Relaxed structures: Ti4In3

The outermost plane of In on both faces of a (0001) film of Ti4In3 was replaced by Mg, Zn or Ga. The film has 35 atoms in its cell. They relaxed, at the in-plane lattice that an earlier step gave it.

A (0001) film of Ti4In3, about 12 Å thick ({0001} on the underlying hexagonal axes), relaxed in PBEsol:
35
Lattice="7.943 0 0 -3.9715 6.8789 0 0 0 22.4732" pbc="T T F"
In 1.224 3.184 6.317
In -1.826 4.227 6.317
In 0.602 6.347 6.317
Ti 1.644 0.202 6.607
Ti 6.946 1.323 6.607
Ti 3.325 5.354 6.607
Ti 3.972 2.293 6.664
Ti 0.694 1.541 8.825
Ti -2.983 5.507 8.825
Ti 2.29 6.709 8.825
In 3.323 0.534 8.88
In 5.82 2.611 8.88
In 2.772 3.735 8.88
Ti 0 4.586 8.855
Ti 1.67 0.163 11.237
Ti 6.967 1.364 11.237
Ti 3.972 2.293 11.237
In 1.147 3.141 11.237
In -1.825 4.315 11.237
Ti 3.278 5.351 11.237
In 0.678 6.302 11.237
In 3.323 0.534 13.593
Ti 0.694 1.541 13.648
In 5.82 2.611 13.593
In 2.772 3.735 13.593
Ti 0 4.586 13.618
Ti -2.983 5.507 13.648
Ti 2.29 6.709 13.648
Ti 3.972 2.293 15.809
Ti 1.644 0.202 15.867
Ti 6.946 1.323 15.867
Ti 3.325 5.354 15.867
In 1.224 3.184 16.156
In -1.826 4.227 16.156
In 0.602 6.347 16.156

A (0001) film of Ti4In3, about 12 Å thick ({0001} on the underlying hexagonal axes), relaxed in r2SCAN:
35
Lattice="7.943 0 0 -3.9715 6.8789 0 0 0 22.4732" pbc="T T F"
In 1.224 3.189 6.236
In -1.822 4.224 6.236
In 0.598 6.345 6.236
Ti 1.639 0.196 6.529
Ti 6.954 1.322 6.529
Ti 3.321 5.362 6.529
Ti 3.972 2.293 6.576
In 3.324 0.535 8.835
Ti 0.696 1.551 8.793
In 5.817 2.611 8.835
In 2.773 3.732 8.835
Ti 0 4.586 8.814
Ti -2.976 5.501 8.793
Ti 2.28 6.706 8.793
Ti 1.687 0.17 11.237
Ti 6.953 1.376 11.237
Ti 3.972 2.293 11.237
In 1.152 3.145 11.237
In -1.824 4.309 11.237
Ti 3.275 5.333 11.237
In 0.672 6.304 11.237
In 3.324 0.535 13.639
In 5.817 2.611 13.639
In 2.773 3.732 13.639
Ti 0.696 1.551 13.68
Ti 0 4.586 13.659
Ti -2.976 5.501 13.68
Ti 2.28 6.706 13.68
Ti 1.639 0.196 15.944
Ti 6.954 1.322 15.944
Ti 3.972 2.293 15.897
Ti 3.321 5.362 15.944
In 1.224 3.189 16.238
In -1.822 4.224 16.238
In 0.598 6.345 16.238

A (0001) film of Ti4In3, about 12 Å thick ({0001} on the underlying hexagonal axes), with Mg for the outermost In, spin-polarized, relaxed in PBEsol:
35
Lattice="7.943 0 0 -3.9715 6.8789 0 0 0 22.836" pbc="T T F"
Mg 1.181 3.23 6.536
Mg -1.765 4.242 6.536
Mg 0.584 6.287 6.536
Ti 1.597 0.251 6.79
Ti 6.928 1.257 6.79
Ti 3.39 5.371 6.79
Ti 3.972 2.293 6.852
In 3.333 0.528 9.043
Ti 0.678 1.546 9.001
In 5.82 2.623 9.043
In 2.762 3.729 9.043
Ti 0 4.586 9.037
Ti -2.972 5.519 9.001
Ti 2.293 6.693 9.001
Ti 1.672 0.17 11.418
Ti 6.96 1.363 11.418
Ti 3.972 2.293 11.418
In 1.153 3.142 11.418
In -1.827 4.309 11.418
Ti 3.283 5.346 11.418
In 0.674 6.307 11.418
In 3.333 0.528 13.793
Ti 0.678 1.546 13.835
In 5.82 2.623 13.793
In 2.762 3.729 13.793
Ti 0 4.586 13.799
Ti -2.972 5.519 13.835
Ti 2.293 6.693 13.835
Ti 1.597 0.251 16.046
Ti 6.928 1.257 16.046
Ti 3.972 2.293 15.984
Ti 3.39 5.371 16.046
Mg 1.181 3.23 16.3
Mg -1.765 4.242 16.3
Mg 0.584 6.287 16.3

A (0001) film of Ti4In3, about 12 Å thick ({0001} on the underlying hexagonal axes), with Mg for the outermost In, spin-polarized, relaxed in r2SCAN (doubtful):
35
Lattice="7.943 0 0 -3.9715 6.8789 0 0 0 22.836" pbc="T T F"
Mg 1.158 3.242 6.38
Mg -1.743 4.255 6.38
Mg 0.585 6.261 6.38
Ti 1.674 0.284 6.698
Ti 6.86 1.308 6.698
Ti 3.381 5.287 6.698
Ti 3.972 2.293 6.862
Ti 0.699 1.572 8.902
Ti 0 4.586 8.946
Ti -2.959 5.487 8.902
Ti 2.26 6.698 8.902
In 3.338 0.514 9.029
In 5.829 2.634 9.029
In 2.747 3.731 9.029
Ti 1.601 0.181 11.418
Ti 6.985 1.296 11.418
Ti 3.972 2.293 11.418
In 1.138 3.16 11.418
In -1.804 4.314 11.418
Ti 3.328 5.401 11.418
In 0.666 6.284 11.418
In 3.338 0.514 13.807
In 5.829 2.634 13.807
In 2.747 3.731 13.807
Ti 0.699 1.572 13.934
Ti 0 4.586 13.89
Ti -2.959 5.487 13.934
Ti 2.26 6.698 13.934
Ti 3.972 2.293 15.974
Ti 1.674 0.284 16.138
Ti 6.86 1.308 16.138
Ti 3.381 5.287 16.138
Mg 1.158 3.242 16.456
Mg -1.743 4.255 16.456
Mg 0.585 6.261 16.456

A (0001) film of Ti4In3, about 12 Å thick ({0001} on the underlying hexagonal axes), with Zn for the outermost In, relaxed in PBEsol:
35
Lattice="7.943 0 0 -3.9715 6.8789 0 0 0 22.836" pbc="T T F"
Ti 1.684 0.125 6.809
Ti 6.993 1.396 6.809
Zn 1.285 3.064 6.849
Zn -1.96 4.234 6.849
Ti 3.237 5.358 6.809
Zn 0.675 6.459 6.849
Ti 3.972 2.293 6.881
Ti 0 4.586 8.869
Ti 0.685 1.528 8.994
Ti -2.991 5.521 8.994
Ti 2.305 6.708 8.994
In 3.321 0.539 9.088
In 5.815 2.607 9.088
In 2.778 3.733 9.088
Ti 1.655 0.185 11.418
Ti 6.956 1.341 11.418
Ti 3.972 2.293 11.418
In 1.118 3.164 11.418
In -1.79 4.329 11.418
Ti 3.304 5.353 11.418
In 0.673 6.265 11.418
In 3.321 0.539 13.748
In 5.815 2.607 13.748
In 2.778 3.733 13.748
Ti 0.685 1.528 13.842
Ti -2.991 5.521 13.842
Ti 2.305 6.708 13.842
Ti 0 4.586 13.967
Ti 1.684 0.125 16.027
Ti 6.993 1.396 16.027
Ti 3.972 2.293 15.955
Zn 1.285 3.064 15.987
Zn -1.96 4.234 15.987
Ti 3.237 5.358 16.027
Zn 0.675 6.459 15.987

A (0001) film of Ti4In3, about 12 Å thick ({0001} on the underlying hexagonal axes), with Zn for the outermost In, relaxed in r2SCAN:
35
Lattice="7.943 0 0 -3.9715 6.8789 0 0 0 22.836" pbc="T T F"
Ti 1.688 0.123 6.726
Ti 6.993 1.4 6.726
Ti 3.234 5.356 6.726
Ti 3.972 2.293 6.796
Zn 1.295 3.077 6.787
Zn -1.954 4.219 6.787
Zn 0.66 6.462 6.787
Ti 0 4.586 8.84
In 3.321 0.544 9.047
Ti 0.687 1.536 8.95
In 5.811 2.605 9.047
In 2.782 3.73 9.047
Ti -2.984 5.516 8.95
Ti 2.298 6.705 8.95
Ti 1.67 0.187 11.418
Ti 6.946 1.352 11.418
Ti 3.972 2.293 11.418
In 1.123 3.165 11.418
In -1.792 4.324 11.418
Ti 3.299 5.339 11.418
In 0.669 6.268 11.418
In 3.321 0.544 13.789
In 5.811 2.605 13.789
In 2.782 3.73 13.789
Ti 0.687 1.536 13.886
Ti -2.984 5.516 13.886
Ti 2.298 6.705 13.886
Ti 0 4.586 13.996
Ti 3.972 2.293 16.04
Zn 1.295 3.077 16.049
Zn -1.954 4.219 16.049
Zn 0.66 6.462 16.049
Ti 1.688 0.123 16.11
Ti 6.993 1.4 16.11
Ti 3.234 5.356 16.11

A (0001) film of Ti4In3, about 12 Å thick ({0001} on the underlying hexagonal axes), with Ga for the outermost In, spin-polarized, relaxed in PBEsol:
35
Lattice="7.943 0 0 -3.9715 6.8789 0 0 0 22.836" pbc="T T F"
Ti 1.809 0.098 6.841
Ti 6.954 1.517 6.841
Ga 1.378 3.011 6.771
Ga -2.053 4.18 6.771
Ti 3.152 5.264 6.841
Ga 0.675 6.567 6.771
Ti 3.972 2.293 6.918
Ti 0 4.586 8.683
Ti 0.705 1.522 8.958
Ti -3.006 5.507 8.958
Ti 2.301 6.728 8.958
In 3.332 0.53 9.145
In 5.818 2.621 9.145
In 2.764 3.729 9.145
Ti 1.598 0.219 11.418
Ti 6.954 1.274 11.418
Ti 3.972 2.293 11.418
In 1.076 3.166 11.418
In -1.767 4.364 11.418
Ti 3.362 5.385 11.418
In 0.692 6.227 11.418
In 3.332 0.53 13.691
In 5.818 2.621 13.691
In 2.764 3.729 13.691
Ti 0.705 1.522 13.878
Ti -3.006 5.507 13.878
Ti 2.301 6.728 13.878
Ti 0 4.586 14.153
Ti 3.972 2.293 15.918
Ti 1.809 0.098 15.995
Ti 6.954 1.517 15.995
Ti 3.152 5.264 15.995
Ga 1.378 3.011 16.065
Ga -2.053 4.18 16.065
Ga 0.675 6.567 16.065
